Crystal record: Ti2SnGeO8 (Cmmm)

Ti2SnGeO8 was modelled from Hf2SnGeO8 (Cmmm; itself made from SnO2 by substitution) by replacing Hf by Ti.

r2SCAN: meta-GGA DFT (VASP), gave the structure
G0W0@r2SCAN: many-body GW (VASP), at the r2SCAN geometry

Computing times, on virtual CPUs of a shared Intel Xeon server
Method | k-points | One run
r2SCAN (VASP) | 5×5×4 | 4 min on 1 CPU
HSE06 (VASP) | 3×3×2 | 3.8 min on 6 CPUs
DSH (VASP) | 3×3×2 | 4.7 min on 6 CPUs
G0W0@r2SCAN (VASP) | 3×3×2 | 4.7 min on 16 CPUs
evGW0@r2SCAN (VASP) | 2×2×2 | 6 min on 6 CPUs
One run is the wall time to compute the 12-atom cell from scratch, at fixed geometry with those k-points, plus any analysis of its bands, orbitals and charges, which differs between methods. One run of DSH (VASP) leaves out the run for its permittivity.

The G0W0@r2SCAN gap is rough, as its basis and k-mesh aren't fully converged. The thermal expansion is from quasi-harmonic theory to first order, for the perfect crystal. Against 74 measured crystals, r2SCAN's mean coefficient was typically 10% off, and one time in ten 30% or more. PBEsol's was no worse, at 9% and 21%. The phonons were computed in supercells, with k-meshes of their own. The learned potential's expansion is only a rough guide: typically 10% off PBEsol's, and at times a third or more.

The crystal is orthorhombic (Cmmm). Its primitive cell in extended XYZ format, in Å:
12
Lattice="3.2501 -3.2637 0 3.2501 3.2637 0 0 0 5.9956" pbc="T T T"
O 1.273 0 1.608
O 5.227 0 1.608
O 3.25 -1.218 0
O 3.25 1.218 0
O 1.273 0 4.387
O 5.227 0 4.387
O 3.25 -1.3 2.998
O 3.25 1.3 2.998
Ge 0 0 2.998
Sn 0 0 0
Ti 3.25 0 1.541
Ti 3.25 0 4.454

Band gap (eV): r2SCAN gives 1.96, G0W0@r2SCAN gives 3.19
Formation energy (eV/atom): r2SCAN gives −2.604
Volume per atom (Å³): r2SCAN gives 10.60
Mean linear thermal expansion coefficient at 300 K (10⁻⁶/K): r2SCAN gives 5.31

In r2SCAN the gap is direct; the valence edge is mainly O p; the conduction edge is mainly Ti d. The self-consistent evGW0@r2SCAN in the program VASP gives a band gap of 3.56 eV. The hybrid DSH in the program VASP disagrees on the band gap, giving 4.03 eV.

At 0 K, r2SCAN finds no imaginary vibration at the zone centre.